Crystal record: HoGdOs (Pnma)

The starting structure is that of Ho2Pt (Pnma), with the Ho on one of its sites replaced by Gd, and Pt replaced by Os.

VASP relaxed the atoms and the lattice in PBE+U, with PBE PAW potentials (Gd, Ho_3, Os), a 520 eV cutoff, Gaussian smearing of 0.1 eV, U = 6 eV on Gd f and 4×6×3 k-points along the computed cell's own vectors. The spins are collinear and spin–orbit coupling is left out, so no moment has an orbital part. An atom's moment is the part within a sphere round it, so the atoms' moments needn't add up to the cell's. In a test, a search of spin orders like the one below ended with antiparallel spins for three in four known antiferromagnets, and with parallel ones for seven in eight ferromagnets.

Computing times, on virtual CPUs of a shared Intel Xeon server
Method | k-points | Work | Runs | Total CPU time
PBE+U (VASP) | 4×6×3 | 1 cell of 12 atoms, relaxed | 6 | 63 h
A total includes any relaxation, mostly from another method's geometry, and further runs for band edges, spin states, other properties or references, whose cells and meshes can differ.

The 4f electrons of Ho are frozen in the core, as in Ho³⁺, so no computed moment includes theirs. By Hund's rules the free ion has 10 μB, from spin and orbit together, and a crystal's field can lower that. The PBE+U formation energy is against the pure elements, each relaxed by the same method, and has no fitted corrections. In a test on known compounds, such values lay typically 0.05 eV per atom from measured enthalpies, and over 0.18 in one case of ten. It doesn't show whether the crystal is stable against other compounds.

The crystal is orthorhombic (Pnma). Its 12-atom cell in JSON:
{"lattice_angstrom": [[7.4515, 0.0, 0.0], [0.0, 4.4097, 0.0], [0.0, 0.0, 8.9206]], "species": ["Gd", "Gd", "Gd", "Gd", "Ho", "Ho", "Ho", "Ho", "Os", "Os", "Os", "Os"], "fractional": [[0.8527, 0.25, 0.926], [0.3527, 0.25, 0.574], [0.1473, 0.75, 0.074], [0.6473, 0.75, 0.426], [0.984, 0.25, 0.3398], [0.484, 0.25, 0.1602], [0.016, 0.75, 0.6602], [0.516, 0.75, 0.8398], [0.2547, 0.25, 0.8908], [0.7547, 0.25, 0.6092], [0.7453, 0.75, 0.1092], [0.2453, 0.75, 0.3908]]}

Spin moments in μB, without the 4f electrons of Ho, in the same order of atoms:
PBE+U: 6.95 6.95 6.95 6.95 0.03 0.03 0.03 0.03 −0.13 −0.13 −0.13 −0.13

Net spin moment of the 12-atom cell, without the 4f electrons of Ho: PBE+U gives 28.74 μB
Formation energy: PBE+U gives −0.167 eV/atom
Volume: PBE+U gives 24.43 Å³ per atom

In PBE+U the state given has parallel spins, and no gap or one of under 0.1 eV. Its spins started with sizes of 7 μB on Gd. The crystal was first relaxed from a start with parallel spins, and two other patterns of signs were then tried at that geometry. The first state is the one given. The nearest other had antiparallel spins that cancel, and lay 2 meV per atom of Gd above it. So small a difference leaves the true order open. The relaxation kept the symmetry of the atoms and their starting spins. Any distortions of under 0.02 Å were then averaged out.